Relaxed structures: Si3N4

In Si3N4, a fraction x of the Si atoms was replaced by Ge. Every composition used one cell of 14 atoms with 6 of these sites, and the atoms and the lattice relaxed.

SiGe2N4 (Imma), relaxed in PBEsol (VASP):
{"group": "Imma", "cell": {"a": 5.687, "b": 5.715, "c": 8.07}, "sites": [["Ge", "4b", 0, 0, 0.5], ["Ge", "4e", 0, 0.25, 0.8775], ["N", "8h", 0, 0.0249, 0.2544], ["N", "8i", 0.236, 0.25, 0.4841], ["Si", "4c", 0.25, 0.25, 0.25]]}
